Relaxed structures: Bi2Te3

In Bi2Te3, every Te atom was replaced by S or Se. Each began in the structure of Bi2Te3, and the atoms and the lattice relaxed within its symmetry.

Bi2Te3 (R-3m), relaxed in LDA (GPAW):
{"group": "R-3m", "cell": {"a": 4.345, "c": 29.796}, "sites": [["Bi", "6c", 0, 0, 0.4003], ["Te", "3a", 0, 0, 0], ["Te", "6c", 0, 0, 0.2087]]}
